Computed properties of Pb2SO (Pmma)

Pb2SO was modelled from BaO (P63/mmc) by replacing 50% of the O by S in an ordered pattern, then rearranging the S and O atoms into a pattern of space group P2/m, then replacing Ba by Pb.

r2SCAN: meta-GGA DFT (VASP), gave the structure
PBEsol: plane-wave DFT (ABINIT), relaxed for itself
MACE-MPA-0: machine-learned potential, relaxed for itself
N12: plane-wave DFT (VASP), relaxed for itself

Computing times, on virtual CPUs of a shared Intel Xeon server
Method | k-points | One run
r2SCAN (VASP) | 6×10×6 | not given
r2SCAN (GPAW) | 6×10×6 | 15 min on 8 CPUs
PBEsol (ABINIT) | 6×10×6 | not given
N12 (VASP) | 6×10×6 | not given
SCAN (VASP) | 6×10×6 | not given
HSE06 (VASP) | 3×6×3 | not given
MACE-MPA-0 | n/a | under 1 s on 1 CPU
One run is the wall time to compute the 8-atom cell from scratch, at fixed geometry with those k-points, plus any analysis of its bands, orbitals and charges, which differs between methods.

A machine-learned potential finds that this structure, once disturbed, distorts and gains at least 120 meV per atom. The formation energy's elemental references include the S8 molecule. N12 is a nonseparable gradient functional of the Minnesota family, fitted to molecules and solids. The density of states is a broadened average over interpolated bands, and can be 20% or more from the value at the Fermi level itself.

The crystal is orthorhombic, Pmma (No. 51), with a = 6.823 Å, b = 3.867 Å, c = 6.593 Å. Its sites are S 2a (0, 0, 0); O 2d (0, 1/2, 1/2); Pb 2f (1/4, 1/2, 0.211), 2e (1/4, 0, 0.644).

Property | r2SCAN | PBEsol | MACE-MPA-0 | N12
Formation energy (eV/atom) | −0.716 | −0.621 | −0.671 | −0.533
Volume per atom (Å³) | 21.74 | 21.09 | 22.30 | 21.29
Density of states at E_F (states/eV per atom) | 0.03 | 0.06 | n/a | 0.04
Highest phonon at Γ (cm⁻¹) | n/a | n/a | 278 | n/a

It has no band gap in r2SCAN, and the states at the Fermi level are mainly S p, O p and Pb s.

At 0 K, local-orbital WC in the program SIESTA finds it unstable, with imaginary vibration at the zone centre (down to 131i cm⁻¹).